Relaxed structures: Pd2Se3S

A uniaxial stress strained Pd2Se3S along [010]. Positive strain is tensile. Indices refer to the conventional cell of the ordered crystal (P21). The atoms and the rest of the lattice relaxed, so that the only stress is the imposed one.

Pd2Se3S (P21), -1% uniaxial strain along [010], relaxed in rev-vdW-DF2 (Quantum ESPRESSO):
{"group": "P2_1", "cell": {"a": 5.767, "b": 5.816, "c": 7.492, "beta": 90.55}, "sites": [["Pd", "2a", 0.0103, 0.5023, 0.2571], ["Pd", "2a", 0.4958, 0.494, 0.7439], ["S", "2a", 0.3935, 0.618, 0.3373], ["Se", "2a", 0.1051, 0.3864, 0.8489], ["Se", "2a", 0.1178, 0.1145, 0.3593], ["Se", "2a", 0.3878, 0.8848, 0.8381]]}

Pd2Se3S (P21), -0.5% uniaxial strain along [010], relaxed in rev-vdW-DF2 (Quantum ESPRESSO):
{"group": "P2_1", "cell": {"a": 5.773, "b": 5.845, "c": 7.433, "beta": 90.48}, "sites": [["Pd", "2a", 0.01, 0.5023, 0.2568], ["Pd", "2a", 0.4962, 0.494, 0.7441], ["S", "2a", 0.393, 0.6184, 0.3371], ["Se", "2a", 0.1055, 0.3859, 0.8492], ["Se", "2a", 0.1173, 0.115, 0.3591], ["Se", "2a", 0.388, 0.8845, 0.8382]]}

Pd2Se3S (P21), +0.5% uniaxial strain along [010], relaxed in rev-vdW-DF2 (Quantum ESPRESSO):
{"group": "P2_1", "cell": {"a": 5.783, "b": 5.904, "c": 7.319, "beta": 90.36}, "sites": [["Pd", "2a", 0.0094, 0.5023, 0.2563], ["Pd", "2a", 0.497, 0.494, 0.7445], ["S", "2a", 0.3922, 0.6189, 0.3369], ["Se", "2a", 0.1061, 0.3851, 0.8497], ["Se", "2a", 0.1164, 0.1158, 0.359], ["Se", "2a", 0.3885, 0.8839, 0.8385]]}

Pd2Se3S (P21), +1% uniaxial strain along [010], relaxed in rev-vdW-DF2 (Quantum ESPRESSO):
{"group": "P2_1", "cell": {"a": 5.786, "b": 5.933, "c": 7.276, "beta": 90.31}, "sites": [["Pd", "2a", 0.0093, 0.5026, 0.2559], ["Pd", "2a", 0.4972, 0.4938, 0.7449], ["S", "2a", 0.3922, 0.6189, 0.3363], ["Se", "2a", 0.1063, 0.3848, 0.8501], ["Se", "2a", 0.1162, 0.1165, 0.3582], ["Se", "2a", 0.3884, 0.8834, 0.8388]]}

Pd2Se3S (P21), +1% uniaxial strain along [010], other dimensions held, relaxed in rev-vdW-DF2 (Quantum ESPRESSO):
{"group": "P2_1", "cell": {"a": 5.779, "b": 5.933, "c": 7.372, "beta": 90.42}, "sites": [["Pd", "2a", 0.0094, 0.5023, 0.2564], ["Pd", "2a", 0.4972, 0.494, 0.7449], ["S", "2a", 0.3922, 0.6195, 0.3356], ["Se", "2a", 0.1062, 0.3843, 0.8483], ["Se", "2a", 0.1164, 0.1165, 0.3576], ["Se", "2a", 0.3886, 0.8834, 0.8374]]}
